Relaxed structures: K2YBiS4

In K2YBiS4, every K atom was replaced by Rb, Cs or Tl. Each began in the structure of K2YBiS4, and the atoms and the lattice relaxed within its symmetry.

K2YBiS4 (P2/m), relaxed in PBEsol (VASP):
{"group": "P2/m", "cell": {"a": 7.045, "b": 4.039, "c": 7.626, "beta": 107.68}, "sites": [["Bi", "1g", 0.5, 0, 0.5], ["K", "1a", 0, 0, 0], ["K", "1e", 0.5, 0.5, 0], ["S", "2m", 0.2277, 0, 0.7048], ["S", "2n", 0.2552, 0.5, 0.2903], ["Y", "1f", 0, 0.5, 0.5]]}

K2YBiS4 (P2/m), relaxed in vdW-DF3-opt2 (Quantum ESPRESSO):
{"group": "P2/m", "cell": {"a": 7.084, "b": 4.063, "c": 7.63, "beta": 107.78}, "sites": [["Bi", "1g", 0.5, 0, 0.5], ["K", "1a", 0, 0, 0], ["K", "1e", 0.5, 0.5, 0], ["S", "2m", 0.2276, 0, 0.7071], ["S", "2n", 0.2535, 0.5, 0.2875], ["Y", "1f", 0, 0.5, 0.5]]}

K2YBiS4 (P2/m), relaxed in AM05 (SIESTA):
{"group": "P2/m", "cell": {"a": 7.095, "b": 4.071, "c": 7.704, "beta": 107.66}, "sites": [["Bi", "1g", 0.5, 0, 0.5], ["K", "1a", 0, 0, 0], ["K", "1e", 0.5, 0.5, 0], ["S", "2m", 0.2257, 0, 0.7035], ["S", "2n", 0.2537, 0.5, 0.2909], ["Y", "1f", 0, 0.5, 0.5]]}

Rb2YBiS4 (P2/m), relaxed in PBEsol (VASP):
{"group": "P2/m", "cell": {"a": 7.091, "b": 4.065, "c": 7.91, "beta": 107.12}, "sites": [["Bi", "1g", 0.5, 0, 0.5], ["Rb", "1a", 0, 0, 0], ["Rb", "1e", 0.5, 0.5, 0], ["S", "2m", 0.2244, 0, 0.6953], ["S", "2n", 0.2583, 0.5, 0.3002], ["Y", "1f", 0, 0.5, 0.5]]}

Rb2YBiS4 (P2/m), relaxed in vdW-DF3-opt2 (Quantum ESPRESSO):
{"group": "P2/m", "cell": {"a": 7.132, "b": 4.089, "c": 7.939, "beta": 107.16}, "sites": [["Bi", "1g", 0.5, 0, 0.5], ["Rb", "1a", 0, 0, 0], ["Rb", "1e", 0.5, 0.5, 0], ["S", "2m", 0.2239, 0, 0.6968], ["S", "2n", 0.2569, 0.5, 0.2983], ["Y", "1f", 0, 0.5, 0.5]]}

Rb2YBiS4 (P2/m), relaxed in HSE06 (VASP):
{"group": "P2/m", "cell": {"a": 7.142, "b": 4.101, "c": 8.005, "beta": 107.08}, "sites": [["Bi", "1g", 0.5, 0, 0.5], ["Rb", "1a", 0, 0, 0], ["Rb", "1e", 0.5, 0.5, 0], ["S", "2m", 0.2247, 0, 0.6931], ["S", "2n", 0.2604, 0.5, 0.303], ["Y", "1f", 0, 0.5, 0.5]]}

Cs2YBiS4 (P2/m), relaxed in PBEsol (VASP):
{"group": "P2/m", "cell": {"a": 7.131, "b": 4.088, "c": 8.257, "beta": 106.46}, "sites": [["Bi", "1g", 0.5, 0, 0.5], ["Cs", "1a", 0, 0, 0], ["Cs", "1e", 0.5, 0.5, 0], ["S", "2m", 0.2208, 0, 0.6852], ["S", "2n", 0.2616, 0.5, 0.3106], ["Y", "1f", 0, 0.5, 0.5]]}

Cs2YBiS4 (P2/m), relaxed in vdW-DF3-opt2 (Quantum ESPRESSO):
{"group": "P2/m", "cell": {"a": 7.165, "b": 4.107, "c": 8.307, "beta": 106.44}, "sites": [["Bi", "1g", 0.5, 0, 0.5], ["Cs", "1a", 0, 0, 0], ["Cs", "1e", 0.5, 0.5, 0], ["S", "2m", 0.2202, 0, 0.6863], ["S", "2n", 0.2603, 0.5, 0.3091], ["Y", "1f", 0, 0.5, 0.5]]}

Cs2YBiS4 (P2/m), relaxed in HSE06 (VASP):
{"group": "P2/m", "cell": {"a": 7.19, "b": 4.129, "c": 8.362, "beta": 106.44}, "sites": [["Bi", "1g", 0.5, 0, 0.5], ["Cs", "1a", 0, 0, 0], ["Cs", "1e", 0.5, 0.5, 0], ["S", "2m", 0.2211, 0, 0.6828], ["S", "2n", 0.2638, 0.5, 0.3137], ["Y", "1f", 0, 0.5, 0.5]]}

Tl2YBiS4 (P2/m), relaxed in PBEsol (VASP):
{"group": "P2/m", "cell": {"a": 6.999, "b": 4.017, "c": 7.661, "beta": 107.55}, "sites": [["Bi", "1g", 0.5, 0, 0.5], ["S", "2m", 0.2273, 0, 0.7044], ["S", "2n", 0.2548, 0.5, 0.2897], ["Tl", "1a", 0, 0, 0], ["Tl", "1e", 0.5, 0.5, 0], ["Y", "1f", 0, 0.5, 0.5]]}

Tl2YBiS4 (P2/m), relaxed in vdW-DF3-opt2 (Quantum ESPRESSO):
{"group": "P2/m", "cell": {"a": 7.058, "b": 4.052, "c": 7.751, "beta": 107.5}, "sites": [["Bi", "1g", 0.5, 0, 0.5], ["S", "2m", 0.226, 0, 0.7031], ["S", "2n", 0.2544, 0.5, 0.2908], ["Tl", "1a", 0, 0, 0], ["Tl", "1e", 0.5, 0.5, 0], ["Y", "1f", 0, 0.5, 0.5]]}

Tl2YBiS4 (P2/m), relaxed in HSE06 (VASP):
{"group": "P2/m", "cell": {"a": 7.066, "b": 4.061, "c": 7.819, "beta": 107.38}, "sites": [["Bi", "1g", 0.5, 0, 0.5], ["S", "2m", 0.2268, 0, 0.6994], ["S", "2n", 0.2581, 0.5, 0.296], ["Tl", "1a", 0, 0, 0], ["Tl", "1e", 0.5, 0.5, 0], ["Y", "1f", 0, 0.5, 0.5]]}

Tl2YBiS4 (P2/m), relaxed in AM05 (SIESTA):
{"group": "P2/m", "cell": {"a": 7.057, "b": 4.054, "c": 7.739, "beta": 107.57}, "sites": [["Bi", "1g", 0.5, 0, 0.5], ["S", "2m", 0.2252, 0, 0.7023], ["S", "2n", 0.2537, 0.5, 0.2912], ["Tl", "1a", 0, 0, 0], ["Tl", "1e", 0.5, 0.5, 0], ["Y", "1f", 0, 0.5, 0.5]]}

Tl2YBiS4 (P2/m), held on the lattice of K2YBiS4, relaxed in r2SCAN (VASP):
{"group": "P2/m", "cell": {"a": 7.11, "b": 4.081, "c": 7.696, "beta": 107.71}, "sites": [["Bi", "1g", 0.5, 0, 0.5], ["S", "2m", 0.2271, 0, 0.7019], ["S", "2n", 0.2568, 0.5, 0.293], ["Tl", "1a", 0, 0, 0], ["Tl", "1e", 0.5, 0.5, 0], ["Y", "1f", 0, 0.5, 0.5]]}

Tl2YBiS4 (P2/m), held on the lattice of K2YBiS4, relaxed in PBEsol (VASP):
{"group": "P2/m", "cell": {"a": 7.045, "b": 4.039, "c": 7.626, "beta": 107.68}, "sites": [["Bi", "1g", 0.5, 0, 0.5], ["S", "2m", 0.2271, 0, 0.704], ["S", "2n", 0.2552, 0.5, 0.2902], ["Tl", "1a", 0, 0, 0], ["Tl", "1e", 0.5, 0.5, 0], ["Y", "1f", 0, 0.5, 0.5]]}

Tl2YBiS4 (P2/m), held on the lattice of K2YBiS4, relaxed in vdW-DF3-opt2 (Quantum ESPRESSO):
{"group": "P2/m", "cell": {"a": 7.084, "b": 4.063, "c": 7.63, "beta": 107.78}, "sites": [["Bi", "1g", 0.5, 0, 0.5], ["S", "2m", 0.2264, 0, 0.7044], ["S", "2n", 0.2542, 0.5, 0.2896], ["Tl", "1a", 0, 0, 0], ["Tl", "1e", 0.5, 0.5, 0], ["Y", "1f", 0, 0.5, 0.5]]}

Tl2YBiS4 (P2/m), held on the lattice of K2YBiS4, relaxed in HSE06 (VASP):
{"group": "P2/m", "cell": {"a": 7.094, "b": 4.073, "c": 7.715, "beta": 107.64}, "sites": [["Bi", "1g", 0.5, 0, 0.5], ["S", "2m", 0.227, 0, 0.7003], ["S", "2n", 0.2578, 0.5, 0.295], ["Tl", "1a", 0, 0, 0], ["Tl", "1e", 0.5, 0.5, 0], ["Y", "1f", 0, 0.5, 0.5]]}
